Relaxed structures: Zr3Co2In3

One point defect at a time was put into Zr3Co2In3: Co vacancy; Zr-on-Co antisite; In-on-Co antisite. The perfect cell has 24 atoms. Its lattice was held, and the atoms relaxed.

Zr3Co2In3 (P31m), relaxed in r2SCAN+rVV10:
{"group": "P31m", "cell": {"a": 7.234, "c": 3.282}, "sites": [["Co", "2b", "1/3", "2/3", 0.4999], ["In", "3c", 0, 0.2349, 0.5], ["Zr", "3c", 0, 0.5746, 0]]}

A neutral Co vacancy in Zr3Co2In3 (P31m), 24-atom cell, relaxed in r2SCAN:
{"group": "R3", "cell": {"a": 12.57, "c": 9.891}, "sites": [["Co", "3a", 0, 0, 0.5078], ["Co", "3a", 0, 0, 0.8246], ["Co", "9b", 0.0013, 0.6671, 0.8333], ["In", "9b", 0.1557, 0.4124, 0.4991], ["In", "9b", 0.1564, 0.411, 0.1667], ["In", "9b", 0.1578, 0.4129, 0.8344], ["Zr", "9b", 0.0492, 0.8564, 0.6666], ["Zr", "9b", 0.0501, 0.8593, 0.9956], ["Zr", "9b", 0.0504, 0.8583, 0.3378]]}

A neutral Co vacancy in Zr3Co2In3 (P31m), 24-atom cell, relaxed in PBEsol:
{"group": "R3", "cell": {"a": 12.45, "c": 9.834}, "sites": [["Co", "3a", 0, 0, 0.1582], ["Co", "3a", 0, 0, 0.8411], ["Co", "9b", 0.0012, 0.6672, 0.1666], ["In", "9b", 0.156, 0.4126, 0.8327], ["In", "9b", 0.1566, 0.4113, 0.4997], ["In", "9b", 0.1578, 0.4131, 0.1677], ["Zr", "9b", 0.0495, 0.8563, 0], ["Zr", "9b", 0.0504, 0.8591, 0.3295], ["Zr", "9b", 0.0507, 0.8582, 0.6707]]}

A neutral Co vacancy in Zr3Co2In3 (P31m), 24-atom cell, relaxed in r2SCAN+rVV10:
{"group": "R3", "cell": {"a": 12.529, "c": 9.847}, "sites": [["Co", "3a", 0, 0, 0.5078], ["Co", "3a", 0, 0, 0.8246], ["Co", "9b", 0.0014, 0.6671, 0.8333], ["In", "9b", 0.1557, 0.4122, 0.4989], ["In", "9b", 0.1563, 0.4108, 0.1668], ["In", "9b", 0.1573, 0.4124, 0.8345], ["Zr", "9b", 0.0495, 0.8563, 0.6666], ["Zr", "9b", 0.0501, 0.8599, 0.9961], ["Zr", "9b", 0.0503, 0.859, 0.3374]]}

A neutral Zr-on-Co antisite in Zr3Co2In3 (P31m), 24-atom cell, relaxed in r2SCAN:
{"group": "R3", "cell": {"a": 12.57, "c": 9.891}, "sites": [["Co", "3a", 0, 0, 0.5026], ["Co", "3a", 0, 0, 0.8304], ["Co", "9b", 0.0017, 0.6669, 0.1659], ["In", "9b", 0.1536, 0.4086, 0.8312], ["In", "9b", 0.1553, 0.4148, 0.4994], ["In", "9b", 0.1576, 0.4146, 0.1688], ["Zr", "3a", 0, 0, 0.1689], ["Zr", "9b", 0.0495, 0.8609, 0.6663], ["Zr", "9b", 0.0506, 0.848, 0.9917], ["Zr", "9b", 0.054, 0.8494, 0.3429]]}

A neutral Zr-on-Co antisite in Zr3Co2In3 (P31m), 24-atom cell, relaxed in PBEsol:
{"group": "R3", "cell": {"a": 12.45, "c": 9.834}, "sites": [["Co", "3a", 0, 0, 0.1654], ["Co", "3a", 0, 0, 0.8343], ["Co", "9b", 0.0002, 0.6683, 0.833], ["In", "9b", 0.1532, 0.4082, 0.1646], ["In", "9b", 0.1559, 0.4148, 0.8333], ["In", "9b", 0.1578, 0.4147, 0.5017], ["Zr", "3a", 0, 0, 0.5003], ["Zr", "9b", 0.05, 0.8617, 0.9997], ["Zr", "9b", 0.051, 0.8481, 0.3257], ["Zr", "9b", 0.054, 0.8499, 0.6753]]}

A neutral Zr-on-Co antisite in Zr3Co2In3 (P31m), 24-atom cell, relaxed in r2SCAN+rVV10:
{"group": "R3", "cell": {"a": 12.529, "c": 9.847}, "sites": [["Co", "3a", 0, 0, 0.5026], ["Co", "3a", 0, 0, 0.8305], ["Co", "9b", 0.0016, 0.667, 0.1659], ["In", "9b", 0.1533, 0.4084, 0.8311], ["In", "9b", 0.1553, 0.4147, 0.4994], ["In", "9b", 0.1574, 0.4144, 0.1687], ["Zr", "3a", 0, 0, 0.1692], ["Zr", "9b", 0.0497, 0.8609, 0.6662], ["Zr", "9b", 0.0508, 0.8484, 0.9918], ["Zr", "9b", 0.0541, 0.8497, 0.3428]]}

A neutral In-on-Co antisite in Zr3Co2In3 (P31m), 24-atom cell, relaxed in r2SCAN:
{"group": "R3", "cell": {"a": 12.57, "c": 9.891}, "sites": [["Co", "3a", 0, 0, 0.4968], ["Co", "3a", 0, 0, 0.8291], ["Co", "9b", 0.0002, 0.6667, 0.5006], ["In", "3a", 0, 0, 0.1792], ["In", "9b", 0.1534, 0.4083, 0.8298], ["In", "9b", 0.157, 0.4153, 0.1626], ["In", "9b", 0.1585, 0.4161, 0.5049], ["Zr", "9b", 0.05, 0.8621, 0.6655], ["Zr", "9b", 0.0535, 0.8495, 0.9933], ["Zr", "9b", 0.0555, 0.8431, 0.3416]]}

A neutral In-on-Co antisite in Zr3Co2In3 (P31m), 24-atom cell, relaxed in PBEsol:
{"group": "R3", "cell": {"a": 12.45, "c": 9.834}, "sites": [["Co", "3a", 0, 0, 0.1673], ["Co", "3a", 0, 0, 0.8265], ["Co", "9b", 0.0001, 0.6663, 0.5008], ["In", "3a", 0, 0, 0.5105], ["In", "9b", 0.1536, 0.4082, 0.1625], ["In", "9b", 0.1573, 0.4155, 0.4958], ["In", "9b", 0.1585, 0.4157, 0.839], ["Zr", "9b", 0.05, 0.8638, 0.9992], ["Zr", "9b", 0.054, 0.8489, 0.3268], ["Zr", "9b", 0.0559, 0.8435, 0.6746]]}

A neutral In-on-Co antisite in Zr3Co2In3 (P31m), 24-atom cell, relaxed in r2SCAN+rVV10:
{"group": "R3", "cell": {"a": 12.529, "c": 9.847}, "sites": [["Co", "3a", 0, 0, 0.4965], ["Co", "3a", 0, 0, 0.8294], ["Co", "9b", 0, 0.6668, 0.8339], ["In", "3a", 0, 0, 0.179], ["In", "9b", 0.1533, 0.4083, 0.8299], ["In", "9b", 0.1569, 0.4152, 0.1626], ["In", "9b", 0.1584, 0.4159, 0.5048], ["Zr", "9b", 0.0503, 0.8621, 0.6655], ["Zr", "9b", 0.0536, 0.8498, 0.9934], ["Zr", "9b", 0.0557, 0.8435, 0.3415]]}
